Pb2Zr2SSe5 (Amm2)

Pb2Zr2SSe5 was built from Ba2Zr2SSe5 (Amm2; itself made from BaZrSe3 by substitution) by replacing Ba by Pb.

PBE: plane-wave DFT (VASP), gave the structure
mBJ: DFT with a model potential (VASP), at the PBE geometry
SevenNet-l3i5: machine-learned potential, relaxed for itself

Computing times, on virtual CPUs of a shared server
Method | k-points | One run
PBE (VASP) | 5×5×5 | 5.1 min on 1 CPU
mBJ (VASP) | 5×5×5 | 24 min on 1 CPU
SevenNet-l3i5 | n/a | under 1 s on 1 CPU
One run is the wall time to compute the 10-atom cell from scratch, at fixed geometry with those k-points, plus any analysis of its bands, orbitals and charges, which differs between methods.

An atom moved by 1.0 Å as the cell relaxed, so its bonds may not be those that it was built with. A machine-learned potential finds that this structure, once disturbed, distorts and gains at least 70 meV per atom. Spin-orbit coupling is left out of the properties listed below, though the crystal holds Pb. The formation energy's elemental references include the S8 molecule.

The crystal is orthorhombic (Amm2). Its primitive cell in POSCAR format:
Pb2Zr2SSe5
1.0
6.4412 0 0
0 3.6251 6.8213
0 -3.6251 6.8213
S Se Zr Pb
1 5 2 2
Direct
0 0.8747 0.8747
0.5 0.1863 0.6758
0.5 0.1764 0.1764
0.5 0.6758 0.1863
0 0.8458 0.3646
0 0.3646 0.8458
0.7517 0.0114 0.0114
0.2483 0.0114 0.0114
0 0.2588 0.2588
0.5 0.5947 0.5947

Band gap (eV): PBE gives 0.22, mBJ gives 0.58
Formation energy (eV/atom): PBE gives −0.909, SevenNet-l3i5 gives −0.906
Volume per atom (Å³): PBE gives 31.86, SevenNet-l3i5 gives 30.50
Harmonic-mean electron mass (m_e): mBJ gives 0.536

The PBE gap is so narrow that the bands may be crossed or inverted.

At 0 K, SevenNet-l3i5 finds it unstable, with imaginary vibration at the zone centre (down to 50i cm⁻¹).